ZnTiBr6 (Fm-3m)

ZnTiBr6 was derived from ZnTiF6 (Fm-3m) by replacing F by Br.

How was it computed?
We optimised the atoms and lattice with plane-wave PBEsol in GPAW, keeping the symmetry. We then ran the hybrid HSE06 (Quantum ESPRESSO) on the result. For comparison we relaxed it with PBEsol+U (VASP; U = 7.5 eV on Zn d).

Computing times, on virtual CPUs of a shared AMD EPYC server
Method | k-points | One run
PBEsol (GPAW) | 5×5×5 | 3.1 min on 2 CPUs
PBEsol+U (VASP) | 5×5×5 | not given
TASK (VASP) | 5×5×5 | not given
HSE06 (Quantum ESPRESSO) | 3×3×3 | not given
One run is the wall time to compute the 8-atom cell from scratch, at fixed geometry with those k-points, plus any analysis of its bands, orbitals and charges, which differs between methods.

A machine-learned potential finds that this structure, once disturbed, distorts and gains at least 178 meV per atom. The HSE06 k-mesh misses a band edge, which was reached by a step of 0.29 eV along the PBEsol bands. The formation energy's elemental references include the Br2 molecule.

What does the calculation predict?
Band gap (eV): PBEsol gives 0.70, HSE06 gives 1.60, PBEsol+U gives 0.78
Formation energy (eV/atom): PBEsol gives −0.987
Volume per atom (Å³): PBEsol gives 32.54, PBEsol+U gives 31.84
Bulk modulus (GPa): PBEsol gives 37
Harmonic-mean electron mass (m_e): PBEsol gives 0.358, PBEsol+U gives 0.369
Shear modulus (GPa): PBEsol gives 15

In PBEsol the gap is nearly direct; the valence edge is mainly Br p; the conduction edge is mainly Ti d and Zn s. Local-orbital vdW-DF in the program SIESTA disagrees on the volume per atom, giving 36.51 Å³. The hybrid M05 in the program VASP has no result, as it failed a test of convergence.

What is known of its stability?
At 0 K, PBEsol finds it unstable, with imaginary vibration at the zone centre (down to 54i cm⁻¹).

Where are the atoms?
The crystal is cubic, Fm-3m (No. 225), with a = 10.135 Å. Its sites are Br 24e (0, 0, 0.2539); Ti 4b (0, 0, 1/2); Zn 4a (0, 0, 0). Ti has 6 Br at 2.49 Å; Zn has 6 Br at 2.57 Å.